Relaxed structures: LaTiO3

Biaxial strain was applied to LaTiO3 in the (001) plane. Positive strain is tensile. The atoms and the rest of the lattice relaxed, so that the only stress is the imposed one.

LaTiO3 (Pnma), -1.5% biaxial strain in the (001) plane, relaxed in PBEsol (VASP):
{"group": "Pnma", "cell": {"a": 5.496, "b": 7.717, "c": 5.599}, "sites": [["La", "4c", 0.0347, 0.25, 0.9968], ["O", "4c", 0.007, 0.75, 0.5671], ["O", "8d", 0.2162, 0.5353, 0.217], ["Ti", "4b", 0, 0, 0.5]]}

LaTiO3 (Pnma), -0.75% biaxial strain in the (001) plane, relaxed in PBEsol (VASP):
{"group": "Pnma", "cell": {"a": 5.538, "b": 7.775, "c": 5.554}, "sites": [["La", "4c", 0.0383, 0.25, 0.9955], ["O", "4c", 0.0086, 0.75, 0.565], ["O", "8d", 0.2138, 0.5346, 0.2135], ["Ti", "4b", 0, 0, 0.5]]}

LaTiO3 (Pnma), +0.75% biaxial strain in the (001) plane, relaxed in PBEsol (VASP):
{"group": "Pnma", "cell": {"a": 5.622, "b": 7.893, "c": 5.466}, "sites": [["La", "4c", 0.0445, 0.25, 0.9924], ["O", "4c", 0.0115, 0.75, 0.5613], ["O", "8d", 0.2107, 0.5335, 0.2079], ["Ti", "4b", 0, 0, 0.5]]}

LaTiO3 (Pnma), +1.5% biaxial strain in the (001) plane, relaxed in PBEsol (VASP):
{"group": "Pnma", "cell": {"a": 5.664, "b": 7.952, "c": 5.424}, "sites": [["La", "4c", 0.0475, 0.25, 0.9906], ["O", "4c", 0.0128, 0.75, 0.5598], ["O", "8d", 0.2097, 0.5332, 0.2056], ["Ti", "4b", 0, 0, 0.5]]}

LaTiO3 (Pnma), +1.5% biaxial strain in the (001) plane, other dimensions held, relaxed in PBEsol (VASP):
{"group": "Pnma", "cell": {"a": 5.664, "b": 7.952, "c": 5.509}, "sites": [["La", "4c", 0.0466, 0.25, 0.992], ["O", "4c", 0.0135, 0.75, 0.5634], ["O", "8d", 0.2107, 0.5346, 0.208], ["Ti", "4b", 0, 0, 0.5]]}
